Relaxed structures: CoNiAs2

Films of CoNiAs2 were cut with (001) or (010) faces. Each has the bulk's composition, and bare surfaces. Indices refer to the conventional cell of the ordered crystal (Pnnm). On the hexagonal axes of the simpler crystal in which Co and Ni aren't told apart, (001) is of the type {11-20} and (010) is of the type {10-10}. The in-plane lattice was held at the bulk's, and all atoms relaxed.

The (001) surface of CoNiAs2 (Pnnm), 12.7 Å film, relaxed in PBE (VASP):
28
Lattice="5.0125 0 0 0 6.2256 0 0 0 23.8618" pbc="T T F"
As 4.98 3.495 6.372
As 2.538 5.844 6.372
Co 1.253 1.556 6.836
Ni 3.759 1.556 6.84
Ni 1.253 4.669 8.074
Co 3.759 4.669 8.277
As 0.053 0.465 8.39
As 2.454 2.648 8.39
Ni 3.759 1.556 10.105
As 0.027 3.67 10.091
As 2.479 5.668 10.091
Co 1.253 1.556 10.231
As 4.947 0.514 11.931
As 2.572 2.599 11.931
Ni 1.253 4.669 11.931
Co 3.759 4.669 11.931
Co 1.253 1.556 13.631
Ni 3.759 1.556 13.757
As 0.027 3.67 13.771
As 2.479 5.668 13.771
As 0.053 0.465 15.472
As 2.454 2.648 15.472
Co 3.759 4.669 15.584
Ni 1.253 4.669 15.788
Co 1.253 1.556 17.026
Ni 3.759 1.556 17.022
As 4.98 3.495 17.49
As 2.538 5.844 17.49

The (010) surface of CoNiAs2 (Pnnm), 12.5 Å film, relaxed in PBE (VASP):
16
Lattice="3.6205 0 0 0 5.0125 0 0 0 24.3871" pbc="T T F"
As 0 2.705 6.594
Ni 1.81 1.276 7.509
Co 1.81 3.7 7.795
As 0 0.102 8.436
As 1.81 2.356 9.659
Ni 0 3.749 10.449
Co 0 1.215 10.718
As 1.81 4.947 11.667
As 0 2.441 12.72
Co 1.81 3.721 13.67
Ni 1.81 1.243 13.938
As 0 4.863 14.728
As 1.81 2.608 15.951
Co 0 1.193 16.592
Ni 0 3.783 16.878
As 1.81 0.199 17.793
